Computed properties of Zr2HgAl (Amm2)

Zr2HgAl was modelled from Zr2ZnAl (P4/mmm) by replacing Zn by Hg, then relaxing it anew from a structure of space group Amm2.

Method
r2SCAN: meta-GGA DFT (VASP), gave the structure
PBEsol: plane-wave DFT (GPAW), relaxed for itself
RPA@r2SCAN: random-phase approximation (VASP), at the r2SCAN geometry
PET-OMat-S: machine-learned potential, relaxed for itself

Computing times, on virtual CPUs of a shared Intel Xeon server
Method | k-points | One run
r2SCAN (VASP) | 9×12×12 | not given
r2SCAN (GPAW) | 9×12×12 | 7.6 min on 8 CPUs
PBEsol (GPAW) | 9×12×12 | 3.2 min on 4 CPUs
LAK (VASP) | 9×12×12 | not given
RPA@r2SCAN (VASP) | n/a | not given
PET-OMat-S | n/a | under 1 s on 1 CPU
One run is the wall time to compute the 4-atom cell from scratch, at fixed geometry with those k-points, plus any analysis of its bands, orbitals and charges, which differs between methods. The RPA's time for a cell covers about twenty starts of its program, on the primitive cell and several k-meshes, which count as one run.

The RPA's numerical error is about 5 meV per atom in a crystal with a clear gap and 15 in one without, or at times three times that, so it doesn't resolve smaller differences. The Fermi velocity is from interpolated bands, which at times puts it 10 to 20% too low. The density of states is a broadened average over interpolated bands, and can be 20% or more from the value at the Fermi level itself.

Structure
The crystal is orthorhombic, Amm2 (No. 38), with a = 4.285 Å, b = 3.423 Å, c = 11.347 Å. Its sites are Al 2b (1/2, 0, 0.5916); Hg 2a (0, 0, 0.7342); Zr 2a (0, 0, 0.0004), 2b (1/2, 0, 0.3363).

Properties
Property | r2SCAN | PBEsol | RPA@r2SCAN | PET-OMat-S
Formation energy (eV/atom) | −0.340 | −0.339 | −0.322 | −0.285
Volume per atom (Å³) | 20.80 | 20.28 | n/a | 20.94
Bulk modulus (GPa) | n/a | n/a | n/a | 105
Density of states at E_F (states/eV per atom) | 0.81 | 1.00 | n/a | n/a
Mean Fermi velocity (10⁵ m/s) | 3.7 | 3.1 | n/a | n/a

It has no band gap in r2SCAN, and the states at the Fermi level are mainly Zr d.

Stability
At 0 K, PET-OMat-S finds it unstable, with imaginary vibration in a supercell of 64 atoms (down to 38i cm⁻¹). In r2SCAN another structure, of space group P4/mmm, lies 47 meV/atom lower. In RPA@r2SCAN (VASP), at the r2SCAN geometry, another structure, of space group P4/mmm, lies 54 meV/atom lower.